Relaxed structures: Sc4Ir7Si6

One point defect at a time was put into Sc4Ir7Si6: Si vacancy; Ir vacancy (6-fold site); N interstitial. The perfect cell has 34 atoms. Its lattice was held, and the atoms relaxed.

A neutral Ir vacancy (6-fold site) in Sc4Ir7Si6 (Im-3m), 34-atom cell, relaxed in PBEsol:
{"group": "Pm-3m", "cell": {"a": 7.982}, "sites": [["Ir", "1b", 0.5, 0.5, 0.5], ["Ir", "12h", 0, 0.2517, 0.5], ["Sc", "8g", 0.2508, 0.2508, 0.2508], ["Si", "6e", 0, 0, 0.3233], ["Si", "6f", 0.1855, 0.5, 0.5]]}

A neutral N interstitial in Sc4Ir7Si6 (Im-3m), 34-atom cell, relaxed in r2SCAN:
{"group": "Amm2", "cell": {"a": 8.023, "b": 11.347, "c": 11.347}, "sites": [["Ir", "2a", 0, 0, 0.4992], ["Ir", "2b", 0.5, 0, 0.0209], ["Ir", "4d", 0, 0.1237, 0.875], ["Ir", "4d", 0, 0.1257, 0.1258], ["Ir", "4e", 0.5, 0.1245, 0.3713], ["Ir", "4e", 0.5, 0.1302, 0.6138], ["Ir", "8f", 0.2513, 0.2461, 0.7487], ["N", "2b", 0.5, 0, 0.8269], ["Sc", "4c", 0.245, 0, 0.7402], ["Sc", "4c", 0.253, 0, 0.2464], ["Sc", "8f", 0.2489, 0.2497, 0.4974], ["Si", "4c", 0.1798, 0, 0.0023], ["Si", "4c", 0.3164, 0, 0.4953], ["Si", "4d", 0, 0.1593, 0.3394], ["Si", "4d", 0, 0.1595, 0.6579], ["Si", "4e", 0.5, 0.1576, 0.8314], ["Si", "4e", 0.5, 0.1598, 0.1605]]}

A neutral N interstitial in Sc4Ir7Si6 (Im-3m), 34-atom cell, relaxed in PBEsol:
{"group": "Amm2", "cell": {"a": 7.982, "b": 11.288, "c": 11.288}, "sites": [["Ir", "2a", 0, 0, 0.4993], ["Ir", "2b", 0.5, 0, 0.0172], ["Ir", "4d", 0, 0.124, 0.8747], ["Ir", "4d", 0, 0.1256, 0.1253], ["Ir", "4e", 0.5, 0.124, 0.3718], ["Ir", "4e", 0.5, 0.1299, 0.6148], ["Ir", "8f", 0.2512, 0.2467, 0.7486], ["N", "2b", 0.5, 0, 0.8232], ["Sc", "4c", 0.2448, 0, 0.7406], ["Sc", "4c", 0.2523, 0, 0.2467], ["Sc", "8f", 0.2484, 0.2493, 0.4976], ["Si", "4c", 0.1824, 0, 0.0014], ["Si", "4c", 0.3142, 0, 0.4958], ["Si", "4d", 0, 0.158, 0.3403], ["Si", "4d", 0, 0.1585, 0.6568], ["Si", "4e", 0.5, 0.1586, 0.1595], ["Si", "4e", 0.5, 0.1588, 0.8349]]}
